Relaxed structures: Hg3Zn4Te7

Biaxial strain was applied to Hg3Zn4Te7 in the (0001) plane. Positive strain is tensile. Indices refer to the conventional cell of the ordered crystal (R3m). The atoms and the rest of the lattice relaxed, so that the only stress is the imposed one.

Hg3Zn4Te7 (R3m), relaxed in r2SCAN (VASP):
{"group": "R3m", "cell": {"a": 4.457, "c": 76.82}, "sites": [["Hg", "3a", 0, 0, 0.2142], ["Hg", "3a", 0, 0, 0.7848], ["Hg", "3a", 0, 0, 0.9319], ["Te", "3a", 0, 0, 0.0364], ["Te", "3a", 0, 0, 0.1775], ["Te", "3a", 0, 0, 0.3246], ["Te", "3a", 0, 0, 0.466], ["Te", "3a", 0, 0, 0.613], ["Te", "3a", 0, 0, 0.7481], ["Te", "3a", 0, 0, 0.8954], ["Zn", "3a", 0, 0, 0.0709], ["Zn", "3a", 0, 0, 0.359], ["Zn", "3a", 0, 0, 0.5005], ["Zn", "3a", 0, 0, 0.6473]]}

Hg3Zn4Te7 (R3m), relaxed in PBEsol (VASP):
{"group": "R3m", "cell": {"a": 4.425, "c": 76.132}, "sites": [["Hg", "3a", 0, 0, 0.2142], ["Hg", "3a", 0, 0, 0.7849], ["Hg", "3a", 0, 0, 0.9319], ["Te", "3a", 0, 0, 0.0364], ["Te", "3a", 0, 0, 0.1775], ["Te", "3a", 0, 0, 0.3245], ["Te", "3a", 0, 0, 0.4659], ["Te", "3a", 0, 0, 0.6129], ["Te", "3a", 0, 0, 0.7482], ["Te", "3a", 0, 0, 0.8954], ["Zn", "3a", 0, 0, 0.071], ["Zn", "3a", 0, 0, 0.3591], ["Zn", "3a", 0, 0, 0.5004], ["Zn", "3a", 0, 0, 0.6474]]}

Hg3Zn4Te7 (R3m), relaxed in BEEF-vdW (VASP):
{"group": "R3m", "cell": {"a": 4.552, "c": 78.56}, "sites": [["Hg", "3a", 0, 0, 0.2141], ["Hg", "3a", 0, 0, 0.7847], ["Hg", "3a", 0, 0, 0.932], ["Te", "3a", 0, 0, 0.0364], ["Te", "3a", 0, 0, 0.1774], ["Te", "3a", 0, 0, 0.3247], ["Te", "3a", 0, 0, 0.4659], ["Te", "3a", 0, 0, 0.6132], ["Te", "3a", 0, 0, 0.748], ["Te", "3a", 0, 0, 0.8955], ["Zn", "3a", 0, 0, 0.0708], ["Zn", "3a", 0, 0, 0.3591], ["Zn", "3a", 0, 0, 0.5002], ["Zn", "3a", 0, 0, 0.6475]]}

Hg3Zn4Te7 (R3m), -1.5% biaxial strain in the (0001) plane, relaxed in r2SCAN (VASP):
{"group": "R3m", "cell": {"a": 4.39, "c": 77.594}, "sites": [["Hg", "3a", 0, 0, 0.2138], ["Hg", "3a", 0, 0, 0.7844], ["Hg", "3a", 0, 0, 0.9316], ["Te", "3a", 0, 0, 0.0366], ["Te", "3a", 0, 0, 0.1776], ["Te", "3a", 0, 0, 0.3249], ["Te", "3a", 0, 0, 0.4662], ["Te", "3a", 0, 0, 0.6133], ["Te", "3a", 0, 0, 0.7483], ["Te", "3a", 0, 0, 0.8956], ["Zn", "3a", 0, 0, 0.0707], ["Zn", "3a", 0, 0, 0.3589], ["Zn", "3a", 0, 0, 0.5002], ["Zn", "3a", 0, 0, 0.6473]]}

Hg3Zn4Te7 (R3m), -1.5% biaxial strain in the (0001) plane, relaxed in PBEsol (VASP):
{"group": "R3m", "cell": {"a": 4.358, "c": 76.958}, "sites": [["Hg", "3a", 0, 0, 0.0684], ["Hg", "3a", 0, 0, 0.2155], ["Hg", "3a", 0, 0, 0.7862], ["Te", "3a", 0, 0, 0.1044], ["Te", "3a", 0, 0, 0.2517], ["Te", "3a", 0, 0, 0.3867], ["Te", "3a", 0, 0, 0.5339], ["Te", "3a", 0, 0, 0.6752], ["Te", "3a", 0, 0, 0.8224], ["Te", "3a", 0, 0, 0.9634], ["Zn", "3a", 0, 0, 0.3527], ["Zn", "3a", 0, 0, 0.4998], ["Zn", "3a", 0, 0, 0.641], ["Zn", "3a", 0, 0, 0.9292]]}

Hg3Zn4Te7 (R3m), -1.5% biaxial strain in the (0001) plane, relaxed in BEEF-vdW (VASP):
{"group": "R3m", "cell": {"a": 4.484, "c": 79.334}, "sites": [["Hg", "3a", 0, 0, 0.2138], ["Hg", "3a", 0, 0, 0.7843], ["Hg", "3a", 0, 0, 0.9318], ["Te", "3a", 0, 0, 0.0366], ["Te", "3a", 0, 0, 0.1775], ["Te", "3a", 0, 0, 0.325], ["Te", "3a", 0, 0, 0.4661], ["Te", "3a", 0, 0, 0.6136], ["Te", "3a", 0, 0, 0.7481], ["Te", "3a", 0, 0, 0.8957], ["Zn", "3a", 0, 0, 0.0706], ["Zn", "3a", 0, 0, 0.359], ["Zn", "3a", 0, 0, 0.5], ["Zn", "3a", 0, 0, 0.6475]]}

Hg3Zn4Te7 (R3m), -3% biaxial strain in the (0001) plane, relaxed in r2SCAN (VASP):
{"group": "R3m", "cell": {"a": 4.324, "c": 78.427}, "sites": [["Hg", "3a", 0, 0, 0.0687], ["Hg", "3a", 0, 0, 0.216], ["Hg", "3a", 0, 0, 0.7866], ["Te", "3a", 0, 0, 0.1041], ["Te", "3a", 0, 0, 0.2516], ["Te", "3a", 0, 0, 0.3863], ["Te", "3a", 0, 0, 0.5336], ["Te", "3a", 0, 0, 0.6748], ["Te", "3a", 0, 0, 0.8222], ["Te", "3a", 0, 0, 0.9631], ["Zn", "3a", 0, 0, 0.3528], ["Zn", "3a", 0, 0, 0.5], ["Zn", "3a", 0, 0, 0.6412], ["Zn", "3a", 0, 0, 0.9294]]}

Hg3Zn4Te7 (R3m), -3% biaxial strain in the (0001) plane, relaxed in PBEsol (VASP):
{"group": "R3m", "cell": {"a": 4.292, "c": 77.856}, "sites": [["Hg", "3a", 0, 0, 0.0687], ["Hg", "3a", 0, 0, 0.2159], ["Hg", "3a", 0, 0, 0.7866], ["Te", "3a", 0, 0, 0.1041], ["Te", "3a", 0, 0, 0.2515], ["Te", "3a", 0, 0, 0.3864], ["Te", "3a", 0, 0, 0.5336], ["Te", "3a", 0, 0, 0.6749], ["Te", "3a", 0, 0, 0.8222], ["Te", "3a", 0, 0, 0.9631], ["Zn", "3a", 0, 0, 0.3528], ["Zn", "3a", 0, 0, 0.5], ["Zn", "3a", 0, 0, 0.6412], ["Zn", "3a", 0, 0, 0.9294]]}

Hg3Zn4Te7 (R3m), -3% biaxial strain in the (0001) plane, relaxed in BEEF-vdW (VASP):
{"group": "R3m", "cell": {"a": 4.416, "c": 80.141}, "sites": [["Hg", "3a", 0, 0, 0.0685], ["Hg", "3a", 0, 0, 0.216], ["Hg", "3a", 0, 0, 0.7866], ["Te", "3a", 0, 0, 0.1041], ["Te", "3a", 0, 0, 0.2517], ["Te", "3a", 0, 0, 0.3861], ["Te", "3a", 0, 0, 0.5337], ["Te", "3a", 0, 0, 0.6747], ["Te", "3a", 0, 0, 0.8223], ["Te", "3a", 0, 0, 0.9632], ["Zn", "3a", 0, 0, 0.3526], ["Zn", "3a", 0, 0, 0.5002], ["Zn", "3a", 0, 0, 0.6411], ["Zn", "3a", 0, 0, 0.9296]]}

Hg3Zn4Te7 (R3m), -4.5% biaxial strain in the (0001) plane, relaxed in r2SCAN (VASP):
{"group": "R3m", "cell": {"a": 4.257, "c": 79.264}, "sites": [["Hg", "3a", 0, 0, 0.2131], ["Hg", "3a", 0, 0, 0.7836], ["Hg", "3a", 0, 0, 0.9311], ["Te", "3a", 0, 0, 0.0371], ["Te", "3a", 0, 0, 0.178], ["Te", "3a", 0, 0, 0.3255], ["Te", "3a", 0, 0, 0.4667], ["Te", "3a", 0, 0, 0.6141], ["Te", "3a", 0, 0, 0.7486], ["Te", "3a", 0, 0, 0.8961], ["Zn", "3a", 0, 0, 0.0703], ["Zn", "3a", 0, 0, 0.3586], ["Zn", "3a", 0, 0, 0.4998], ["Zn", "3a", 0, 0, 0.6471]]}

Hg3Zn4Te7 (R3m), -4.5% biaxial strain in the (0001) plane, relaxed in PBEsol (VASP):
{"group": "R3m", "cell": {"a": 4.226, "c": 78.741}, "sites": [["Hg", "3a", 0, 0, 0.069], ["Hg", "3a", 0, 0, 0.2163], ["Hg", "3a", 0, 0, 0.7869], ["Te", "3a", 0, 0, 0.1039], ["Te", "3a", 0, 0, 0.2513], ["Te", "3a", 0, 0, 0.386], ["Te", "3a", 0, 0, 0.5333], ["Te", "3a", 0, 0, 0.6745], ["Te", "3a", 0, 0, 0.822], ["Te", "3a", 0, 0, 0.9629], ["Zn", "3a", 0, 0, 0.3529], ["Zn", "3a", 0, 0, 0.5002], ["Zn", "3a", 0, 0, 0.6413], ["Zn", "3a", 0, 0, 0.9297]]}

Hg3Zn4Te7 (R3m), -4.5% biaxial strain in the (0001) plane, relaxed in BEEF-vdW (VASP):
{"group": "R3m", "cell": {"a": 4.347, "c": 80.963}, "sites": [["Hg", "3a", 0, 0, 0.2131], ["Hg", "3a", 0, 0, 0.7836], ["Hg", "3a", 0, 0, 0.9312], ["Te", "3a", 0, 0, 0.037], ["Te", "3a", 0, 0, 0.1779], ["Te", "3a", 0, 0, 0.3255], ["Te", "3a", 0, 0, 0.4666], ["Te", "3a", 0, 0, 0.6142], ["Te", "3a", 0, 0, 0.7484], ["Te", "3a", 0, 0, 0.8962], ["Zn", "3a", 0, 0, 0.0702], ["Zn", "3a", 0, 0, 0.3587], ["Zn", "3a", 0, 0, 0.4997], ["Zn", "3a", 0, 0, 0.6473]]}

Hg3Zn4Te7 (R3m), -4.5% biaxial strain in the (0001) plane, other dimensions held, relaxed in r2SCAN (VASP):
{"group": "R3m", "cell": {"a": 4.257, "c": 76.822}, "sites": [["Hg", "3a", 0, 0, 0.2133], ["Hg", "3a", 0, 0, 0.7838], ["Hg", "3a", 0, 0, 0.9313], ["Te", "3a", 0, 0, 0.0369], ["Te", "3a", 0, 0, 0.1776], ["Te", "3a", 0, 0, 0.3253], ["Te", "3a", 0, 0, 0.4664], ["Te", "3a", 0, 0, 0.6139], ["Te", "3a", 0, 0, 0.7483], ["Te", "3a", 0, 0, 0.8959], ["Zn", "3a", 0, 0, 0.0706], ["Zn", "3a", 0, 0, 0.359], ["Zn", "3a", 0, 0, 0.5], ["Zn", "3a", 0, 0, 0.6474]]}

Hg3Zn4Te7 (R3m), -4.5% biaxial strain in the (0001) plane, other dimensions held, relaxed in PBEsol (VASP):
{"group": "R3m", "cell": {"a": 4.226, "c": 76.132}, "sites": [["Hg", "3a", 0, 0, 0.0686], ["Hg", "3a", 0, 0, 0.2161], ["Hg", "3a", 0, 0, 0.7867], ["Te", "3a", 0, 0, 0.1041], ["Te", "3a", 0, 0, 0.2518], ["Te", "3a", 0, 0, 0.3861], ["Te", "3a", 0, 0, 0.5336], ["Te", "3a", 0, 0, 0.6748], ["Te", "3a", 0, 0, 0.8224], ["Te", "3a", 0, 0, 0.9632], ["Zn", "3a", 0, 0, 0.3525], ["Zn", "3a", 0, 0, 0.5], ["Zn", "3a", 0, 0, 0.641], ["Zn", "3a", 0, 0, 0.9294]]}

Hg3Zn4Te7 (R3m), -4.5% biaxial strain in the (0001) plane, other dimensions held, relaxed in BEEF-vdW (VASP):
{"group": "R3m", "cell": {"a": 4.347, "c": 78.561}, "sites": [["Hg", "3a", 0, 0, 0.2133], ["Hg", "3a", 0, 0, 0.7838], ["Hg", "3a", 0, 0, 0.9315], ["Te", "3a", 0, 0, 0.0368], ["Te", "3a", 0, 0, 0.1776], ["Te", "3a", 0, 0, 0.3253], ["Te", "3a", 0, 0, 0.4664], ["Te", "3a", 0, 0, 0.6141], ["Te", "3a", 0, 0, 0.7481], ["Te", "3a", 0, 0, 0.896], ["Zn", "3a", 0, 0, 0.0704], ["Zn", "3a", 0, 0, 0.3589], ["Zn", "3a", 0, 0, 0.4999], ["Zn", "3a", 0, 0, 0.6476]]}
